Relaxed structures: MgGeS2

In MgGeS2, every Mg atom was replaced by Sr, Cd or Pb. Each began in the structure of MgGeS2, and the atoms and the lattice relaxed within its symmetry.

MgGeS2 (P4/mmm), relaxed in GAM (VASP):
{"group": "P4/mmm", "cell": {"a": 3.826, "c": 5.4}, "sites": [["Ge", "1d", 0.5, 0.5, 0.5], ["Mg", "1a", 0, 0, 0], ["S", "1b", 0, 0, 0.5], ["S", "1c", 0.5, 0.5, 0]]}

MgGeS2 (P4/mmm), relaxed in LDA (Quantum ESPRESSO):
{"group": "P4/mmm", "cell": {"a": 3.692, "c": 5.212}, "sites": [["Ge", "1d", 0.5, 0.5, 0.5], ["Mg", "1a", 0, 0, 0], ["S", "1b", 0, 0, 0.5], ["S", "1c", 0.5, 0.5, 0]]}

MgGeS2 (P4/mmm), relaxed in LAK (VASP):
{"group": "P4/mmm", "cell": {"a": 3.796, "c": 5.359}, "sites": [["Ge", "1d", 0.5, 0.5, 0.5], ["Mg", "1a", 0, 0, 0], ["S", "1b", 0, 0, 0.5], ["S", "1c", 0.5, 0.5, 0]]}

MgGeS2 (P4/mmm), relaxed in M06-SX (VASP):
{"group": "P4/mmm", "cell": {"a": 3.757, "c": 5.298}, "sites": [["Ge", "1d", 0.5, 0.5, 0.5], ["Mg", "1a", 0, 0, 0], ["S", "1b", 0, 0, 0.5], ["S", "1c", 0.5, 0.5, 0]]}

SrGeS2 (P4/mmm), unstable to distortion according to a learned potential, relaxed in PBEsol (VASP):
{"group": "P4/mmm", "cell": {"a": 4.041, "c": 5.703}, "sites": [["Ge", "1d", 0.5, 0.5, 0.5], ["S", "1b", 0, 0, 0.5], ["S", "1c", 0.5, 0.5, 0], ["Sr", "1a", 0, 0, 0]]}

SrGeS2 (P4/mmm), unstable to distortion according to a learned potential, relaxed in GAM (VASP):
{"group": "P4/mmm", "cell": {"a": 4.166, "c": 5.878}, "sites": [["Ge", "1d", 0.5, 0.5, 0.5], ["S", "1b", 0, 0, 0.5], ["S", "1c", 0.5, 0.5, 0], ["Sr", "1a", 0, 0, 0]]}

SrGeS2 (P4/mmm), unstable to distortion according to a learned potential, relaxed in LDA (Quantum ESPRESSO):
{"group": "P4/mmm", "cell": {"a": 3.998, "c": 5.646}, "sites": [["Ge", "1d", 0.5, 0.5, 0.5], ["S", "1b", 0, 0, 0.5], ["S", "1c", 0.5, 0.5, 0], ["Sr", "1a", 0, 0, 0]]}

SrGeS2 (P4/mmm), unstable to distortion according to a learned potential, relaxed in LAK (VASP):
{"group": "P4/mmm", "cell": {"a": 4.152, "c": 5.856}, "sites": [["Ge", "1d", 0.5, 0.5, 0.5], ["S", "1b", 0, 0, 0.5], ["S", "1c", 0.5, 0.5, 0], ["Sr", "1a", 0, 0, 0]]}

SrGeS2 (P4/mmm), unstable to distortion according to a learned potential, relaxed in M06-SX (VASP):
{"group": "P4/mmm", "cell": {"a": 4.105, "c": 5.799}, "sites": [["Ge", "1d", 0.5, 0.5, 0.5], ["S", "1b", 0, 0, 0.5], ["S", "1c", 0.5, 0.5, 0], ["Sr", "1a", 0, 0, 0]]}

CdGeS2 (P4/mmm), unstable to distortion according to a learned potential, relaxed in r2SCAN (VASP):
{"group": "P4/mmm", "cell": {"a": 3.84, "c": 5.425}, "sites": [["Cd", "1a", 0, 0, 0], ["Ge", "1d", 0.5, 0.5, 0.5], ["S", "1b", 0, 0, 0.5], ["S", "1c", 0.5, 0.5, 0]]}

CdGeS2 (P4/mmm), unstable to distortion according to a learned potential, relaxed in PBEsol (VASP):
{"group": "P4/mmm", "cell": {"a": 3.801, "c": 5.371}, "sites": [["Cd", "1a", 0, 0, 0], ["Ge", "1d", 0.5, 0.5, 0.5], ["S", "1b", 0, 0, 0.5], ["S", "1c", 0.5, 0.5, 0]]}

CdGeS2 (P4/mmm), unstable to distortion according to a learned potential, relaxed in GAM (VASP):
{"group": "P4/mmm", "cell": {"a": 3.953, "c": 5.59}, "sites": [["Cd", "1a", 0, 0, 0], ["Ge", "1d", 0.5, 0.5, 0.5], ["S", "1b", 0, 0, 0.5], ["S", "1c", 0.5, 0.5, 0]]}

CdGeS2 (P4/mmm), unstable to distortion according to a learned potential, relaxed in LAK (VASP):
{"group": "P4/mmm", "cell": {"a": 3.915, "c": 5.542}, "sites": [["Cd", "1a", 0, 0, 0], ["Ge", "1d", 0.5, 0.5, 0.5], ["S", "1b", 0, 0, 0.5], ["S", "1c", 0.5, 0.5, 0]]}

PbGeS2 (P4/mmm), unstable to distortion according to a learned potential, relaxed in r2SCAN (VASP):
{"group": "P4/mmm", "cell": {"a": 4.055, "c": 5.729}, "sites": [["Ge", "1d", 0.5, 0.5, 0.5], ["Pb", "1a", 0, 0, 0], ["S", "1b", 0, 0, 0.5], ["S", "1c", 0.5, 0.5, 0]]}

PbGeS2 (P4/mmm), unstable to distortion according to a learned potential, relaxed in PBEsol (VASP):
{"group": "P4/mmm", "cell": {"a": 4.007, "c": 5.663}, "sites": [["Ge", "1d", 0.5, 0.5, 0.5], ["Pb", "1a", 0, 0, 0], ["S", "1b", 0, 0, 0.5], ["S", "1c", 0.5, 0.5, 0]]}

PbGeS2 (P4/mmm), unstable to distortion according to a learned potential, relaxed in GAM (VASP):
{"group": "P4/mmm", "cell": {"a": 4.174, "c": 5.897}, "sites": [["Ge", "1d", 0.5, 0.5, 0.5], ["Pb", "1a", 0, 0, 0], ["S", "1b", 0, 0, 0.5], ["S", "1c", 0.5, 0.5, 0]]}

PbGeS2 (P4/mmm), unstable to distortion according to a learned potential, relaxed in LAK (VASP):
{"group": "P4/mmm", "cell": {"a": 4.156, "c": 5.864}, "sites": [["Ge", "1d", 0.5, 0.5, 0.5], ["Pb", "1a", 0, 0, 0], ["S", "1b", 0, 0, 0.5], ["S", "1c", 0.5, 0.5, 0]]}

CdGeS2 (P4/mmm), held on the lattice of MgGeS2, relaxed in r2SCAN (VASP):
{"group": "P4/mmm", "cell": {"a": 3.749, "c": 5.285}, "sites": [["Cd", "1a", 0, 0, 0], ["Ge", "1d", 0.5, 0.5, 0.5], ["S", "1b", 0, 0, 0.5], ["S", "1c", 0.5, 0.5, 0]]}

CdGeS2 (P4/mmm), held on the lattice of MgGeS2, relaxed in PBEsol (VASP):
{"group": "P4/mmm", "cell": {"a": 3.726, "c": 5.25}, "sites": [["Cd", "1a", 0, 0, 0], ["Ge", "1d", 0.5, 0.5, 0.5], ["S", "1b", 0, 0, 0.5], ["S", "1c", 0.5, 0.5, 0]]}

CdGeS2 (P4/mmm), held on the lattice of MgGeS2, relaxed in GAM (VASP):
{"group": "P4/mmm", "cell": {"a": 3.828, "c": 5.391}, "sites": [["Cd", "1a", 0, 0, 0], ["Ge", "1d", 0.5, 0.5, 0.5], ["S", "1b", 0, 0, 0.5], ["S", "1c", 0.5, 0.5, 0]]}

CdGeS2 (P4/mmm), held on the lattice of MgGeS2, relaxed in LAK (VASP):
{"group": "P4/mmm", "cell": {"a": 3.798, "c": 5.348}, "sites": [["Cd", "1a", 0, 0, 0], ["Ge", "1d", 0.5, 0.5, 0.5], ["S", "1b", 0, 0, 0.5], ["S", "1c", 0.5, 0.5, 0]]}
